Relaxed structures: Cu2AlGaSSe3

In Cu2AlGaSSe3, every Cu atom was replaced by Li or Na. Each began in the structure of Cu2AlGaSSe3, and the atoms and the lattice relaxed within its symmetry.

Cu2AlGaSSe3 (P1), relaxed in HSE06 (VASP):
8
Lattice="6.1102 -2.7879 0.1623 6.1135 2.7942 0.1631 -2.629 -0.0008 4.9048" pbc="T T T"
Cu 10.386 0.01 1.007
Se 2.403 1.304 1.319
Ga 6.627 -0.096 2.06
S 4.785 -1.39 2.618
Al 2.983 -0.108 3.17
Se 7.212 1.332 3.92
Cu -0.804 0.001 4.225
Se 3.474 1.298 5.054

Li2AlGaSSe3 (P1), relaxed in PBEsol (VASP):
8
Lattice="5.9873 -2.9056 0.0138 5.9894 2.9101 0.0139 -2.6998 -0.0008 5.0691" pbc="T T T"
Li 10.177 0.005 0.757
Se 2.294 1.364 1.346
Ga 6.448 -0.097 1.938
S 4.627 -1.359 2.548
Al 2.84 -0.104 3.157
Se 7.006 1.375 3.759
Li -0.906 -0.005 4.342
Se 3.272 1.263 5.075

Li2AlGaSSe3 (P1), relaxed in r2SCAN (VASP):
8
Lattice="6.0227 -2.9076 0.0205 6.0255 2.9135 0.019 -2.711 -0.0026 5.0847" pbc="T T T"
Li 10.228 0.001 0.763
Se 2.301 1.361 1.369
Ga 6.488 -0.094 1.951
S 4.654 -1.349 2.563
Al 2.864 -0.103 3.173
Se 7.063 1.382 3.765
Li -0.904 -0.01 4.361
Se 3.299 1.253 5.094

Na2AlGaSSe3 (P1), relaxed in PBEsol (VASP):
8
Lattice="5.5573 -3.3092 -0.6303 5.5525 3.3033 -0.6221 -3.0486 0.0094 5.7821" pbc="T T T"
Na 9.424 0.003 -0.268
Ga 5.763 -0.105 1.403
Se 1.863 1.556 1.464
S 4.01 -1.295 2.254
Al 2.305 -0.106 3.122
Se 6.231 1.549 3.085
Na -1.347 0.01 4.809
Se 2.47 1.165 5.144

Na2AlGaSSe3 (P1), relaxed in r2SCAN (VASP):
8
Lattice="5.6402 -3.2855 -0.5696 5.6392 3.2874 -0.5689 -3.0393 0.0011 5.7513" pbc="T T T"
Na 9.545 0.002 -0.18
Ga 5.872 -0.1 1.461
Se 1.901 1.538 1.488
S 4.1 -1.281 2.301
Al 2.376 -0.108 3.149
Se 6.373 1.544 3.145
Na -1.302 0.002 4.797
Se 2.576 1.156 5.168

Na2AlGaSSe3 (P1), held on the lattice of Cu2AlGaSSe3, relaxed in HSE06 (VASP):
8
Lattice="6.1072 -2.7864 0.1625 6.1104 2.7927 0.1633 -2.6274 -0.0008 4.9022" pbc="T T T"
Se 5.838 1.364 0.292
Se 2.242 1.026 1.216
Na 9.892 0.425 1.355
Ga 6.706 -0.132 1.881
S 4.946 -0.935 2.991
Al 2.975 0.09 3.235
Se 7.758 1.009 3.712
Na -0.681 -0.497 3.779

Na2AlGaSSe3 (P1), held on the lattice of Cu2AlGaSSe3, relaxed in PBEsol (VASP):
8
Lattice="6.0844 -2.7443 0.1872 6.0879 2.7511 0.1882 -2.5961 -0.0007 4.8389" pbc="T T T"
Se 5.815 1.415 0.378
Se 2.305 0.969 1.156
Na 9.722 0.581 1.424
Ga 6.703 -0.185 1.865
S 4.966 -0.902 3.074
Al 2.961 0.125 3.256
Se 7.807 0.926 3.726
Na 5.414 2.14 3.747

Na2AlGaSSe3 (P1), held on the lattice of Cu2AlGaSSe3, relaxed in r2SCAN (VASP):
8
Lattice="6.0974 -2.7629 0.1765 6.1014 2.7708 0.1771 -2.6113 -0.0013 4.8676" pbc="T T T"
Se 5.826 1.378 0.33
Se 2.27 0.996 1.192
Na 9.822 0.476 1.389
Ga 6.717 -0.147 1.878
S 4.957 -0.924 3.006
Al 2.982 0.101 3.238
Na -0.683 -0.536 3.7
Se 7.767 0.992 3.718
